Relaxed structures: CaCH2O3Cl

Biaxial strain was applied to CaCH2O3Cl in the (001) plane. Positive strain is tensile. The atoms and the rest of the lattice relaxed, so that the only stress is the imposed one.

CaCH2O3Cl (C2/m), -0.5% biaxial strain in the (001) plane, relaxed in r2SCAN (VASP):
{"group": "C2/m", "cell": {"a": 9.756, "b": 7.297, "c": 6.916, "beta": 130.61}, "sites": [["C", "4h", 0, 0.3939, 0.5], ["Ca", "4i", 0.135, 0, 0.3843], ["Cl", "4i", 0.2375, 0, 0.8812], ["H", "8j", 0.0909, 0.2746, 0.0285], ["O", "4g", 0, 0.1914, 0], ["O", "8j", 0.1115, 0.3165, 0.4915]]}

CaCH2O3Cl (C2/m), -0.5% biaxial strain in the (001) plane, relaxed in PBEsol (VASP):
{"group": "C2/m", "cell": {"a": 9.725, "b": 7.22, "c": 6.906, "beta": 130.72}, "sites": [["C", "4h", 0, 0.3931, 0.5], ["Ca", "4i", 0.1336, 0, 0.3806], ["Cl", "4i", 0.2387, 0, 0.881], ["H", "8j", 0.0937, 0.2794, 0.0322], ["O", "4g", 0, 0.1932, 0], ["O", "8j", 0.1129, 0.3148, 0.4931]]}

CaCH2O3Cl (C2/m), -1% biaxial strain in the (001) plane, relaxed in r2SCAN (VASP):
{"group": "C2/m", "cell": {"a": 9.707, "b": 7.26, "c": 6.905, "beta": 130.21}, "sites": [["C", "4h", 0, 0.3936, 0.5], ["Ca", "4i", 0.1341, 0, 0.3823], ["Cl", "4i", 0.2376, 0, 0.882], ["H", "8j", 0.0911, 0.2755, 0.028], ["O", "4g", 0, 0.1918, 0], ["O", "8j", 0.1119, 0.3158, 0.4914]]}

CaCH2O3Cl (C2/m), -1.5% biaxial strain in the (001) plane, relaxed in r2SCAN (VASP):
{"group": "C2/m", "cell": {"a": 9.658, "b": 7.224, "c": 6.89, "beta": 129.77}, "sites": [["C", "4h", 0, 0.3932, 0.5], ["Ca", "4i", 0.1333, 0, 0.3806], ["Cl", "4i", 0.2376, 0, 0.8821], ["H", "8j", 0.0912, 0.2764, 0.0275], ["O", "4g", 0, 0.1922, 0], ["O", "8j", 0.1123, 0.3151, 0.4912]]}

CaCH2O3Cl (C2/m), -1.5% biaxial strain in the (001) plane, relaxed in PBEsol (VASP):
{"group": "C2/m", "cell": {"a": 9.627, "b": 7.148, "c": 6.879, "beta": 129.82}, "sites": [["C", "4h", 0, 0.3924, 0.5], ["Ca", "4i", 0.132, 0, 0.3768], ["Cl", "4i", 0.2384, 0, 0.882], ["H", "8j", 0.0939, 0.2812, 0.0311], ["O", "4g", 0, 0.194, 0], ["O", "8j", 0.1139, 0.3133, 0.493]]}

CaCH2O3Cl (C2/m), -1.5% biaxial strain in the (001) plane, other dimensions held, relaxed in r2SCAN (VASP):
{"group": "C2/m", "cell": {"a": 9.659, "b": 7.224, "c": 6.882, "beta": 130.58}, "sites": [["C", "4h", 0, 0.3933, 0.5], ["Ca", "4i", 0.1339, 0, 0.3828], ["Cl", "4i", 0.2393, 0, 0.8854], ["H", "8j", 0.0918, 0.2758, 0.0288], ["O", "4g", 0, 0.1916, 0], ["O", "8j", 0.112, 0.3151, 0.4908]]}

CaCH2O3Cl (C2/m), -1.5% biaxial strain in the (001) plane, other dimensions held, relaxed in PBEsol (VASP):
{"group": "C2/m", "cell": {"a": 9.628, "b": 7.148, "c": 6.876, "beta": 130.71}, "sites": [["C", "4h", 0, 0.3925, 0.5], ["Ca", "4i", 0.1325, 0, 0.379], ["Cl", "4i", 0.2402, 0, 0.8856], ["H", "8j", 0.0946, 0.2804, 0.0322], ["O", "4g", 0, 0.1933, 0], ["O", "8j", 0.1135, 0.3133, 0.4924]]}
